Relaxed structures: Pd12Zn3Bi

One point defect at a time was put into Pd12Zn3Bi: Zn vacancy (site 1 of 2); Pd vacancy (site 2 of 5); Bi-on-Pd antisite (site 3 of 5). The perfect cell has 32 atoms. Its lattice was held, and the atoms relaxed.

A neutral Zn vacancy (site 1 of 2) in Pd12Zn3Bi (P4/mmm), 32-atom cell, relaxed in r2SCAN:
{"group": "I4/mmm", "cell": {"a": 5.653, "c": 30.446}, "sites": [["Bi", "4e", 0, 0, 0.2502], ["Pd", "4c", 0, 0.5, 0], ["Pd", "4d", 0, 0.5, 0.25], ["Pd", "8g", 0, 0.5, 0.119], ["Pd", "16m", 0.2486, 0.2486, 0.0585], ["Pd", "16m", 0.25, 0.25, 0.3198], ["Zn", "2b", 0, 0, 0.5], ["Zn", "4e", 0, 0, 0.1191], ["Zn", "4e", 0, 0, 0.3821]]}

A neutral Zn vacancy (site 1 of 2) in Pd12Zn3Bi (P4/mmm), 32-atom cell, relaxed in PBEsol:
{"group": "I4/mmm", "cell": {"a": 5.574, "c": 30.62}, "sites": [["Bi", "4e", 0, 0, 0.2501], ["Pd", "4c", 0, 0.5, 0], ["Pd", "4d", 0, 0.5, 0.25], ["Pd", "8g", 0, 0.5, 0.1194], ["Pd", "16m", 0.2486, 0.2486, 0.0587], ["Pd", "16m", 0.25, 0.25, 0.1806], ["Zn", "2b", 0, 0, 0.5], ["Zn", "4e", 0, 0, 0.1192], ["Zn", "4e", 0, 0, 0.3817]]}

A neutral Pd vacancy (site 2 of 5) in Pd12Zn3Bi (P4/mmm), 32-atom cell, relaxed in r2SCAN:
{"group": "I4/mmm", "cell": {"a": 5.653, "c": 30.446}, "sites": [["Bi", "4c", 0, 0.5, 0], ["Pd", "2b", 0, 0, 0.5], ["Pd", "4e", 0, 0, 0.1287], ["Pd", "4e", 0, 0, 0.25], ["Pd", "4e", 0, 0, 0.3711], ["Pd", "16m", 0.2491, 0.2491, 0.0675], ["Pd", "16m", 0.25, 0.25, 0.3102], ["Zn", "4d", 0, 0.5, 0.25], ["Zn", "8g", 0, 0.5, 0.1298]]}

A neutral Pd vacancy (site 2 of 5) in Pd12Zn3Bi (P4/mmm), 32-atom cell, relaxed in PBEsol:
{"group": "I4/mmm", "cell": {"a": 5.574, "c": 30.62}, "sites": [["Bi", "4c", 0, 0.5, 0], ["Pd", "2b", 0, 0, 0.5], ["Pd", "4e", 0, 0, 0.1284], ["Pd", "4e", 0, 0, 0.25], ["Pd", "4e", 0, 0, 0.3713], ["Pd", "16m", 0.2493, 0.2493, 0.0673], ["Pd", "16m", 0.25, 0.25, 0.1896], ["Zn", "4d", 0, 0.5, 0.25], ["Zn", "8g", 0, 0.5, 0.1295]]}

A neutral Bi-on-Pd antisite (site 3 of 5) in Pd12Zn3Bi (P4/mmm), 32-atom cell, relaxed in r2SCAN:
{"group": "I4mm", "cell": {"a": 5.653, "c": 30.446}, "sites": [["Bi", "2a", 0, 0, 0.1211], ["Bi", "4b", 0, 0.5, 0.2531], ["Pd", "2a", 0, 0, 0.2502], ["Pd", "2a", 0, 0, 0.3793], ["Pd", "2a", 0, 0, 0.4985], ["Pd", "2a", 0, 0, 0.6207], ["Pd", "2a", 0, 0, 0.7503], ["Pd", "2a", 0, 0, 0.8792], ["Pd", "2a", 0, 0, 0.9991], ["Pd", "8c", 0.247, 0.247, 0.6822], ["Pd", "8c", 0.2479, 0.2479, 0.5589], ["Pd", "8c", 0.2496, 0.2496, 0.9392], ["Pd", "8c", 0.2499, 0.2499, 0.8196], ["Zn", "4b", 0, 0.5, 0.1188], ["Zn", "4b", 0, 0.5, 0.381], ["Zn", "4b", 0, 0.5, 0.4982]]}

A neutral Bi-on-Pd antisite (site 3 of 5) in Pd12Zn3Bi (P4/mmm), 32-atom cell, relaxed in PBEsol:
{"group": "I4mm", "cell": {"a": 5.574, "c": 30.62}, "sites": [["Bi", "2a", 0, 0, 0.1215], ["Bi", "4b", 0, 0.5, 0.2527], ["Pd", "2a", 0, 0, 0.2499], ["Pd", "2a", 0, 0, 0.379], ["Pd", "2a", 0, 0, 0.4986], ["Pd", "2a", 0, 0, 0.6211], ["Pd", "2a", 0, 0, 0.7505], ["Pd", "2a", 0, 0, 0.8788], ["Pd", "2a", 0, 0, 0.9992], ["Pd", "8c", 0.2467, 0.2467, 0.6826], ["Pd", "8c", 0.2478, 0.2478, 0.5591], ["Pd", "8c", 0.2496, 0.2496, 0.9391], ["Pd", "8c", 0.2499, 0.2499, 0.3192], ["Zn", "4b", 0, 0.5, 0.1191], ["Zn", "4b", 0, 0.5, 0.3805], ["Zn", "4b", 0, 0.5, 0.4983]]}
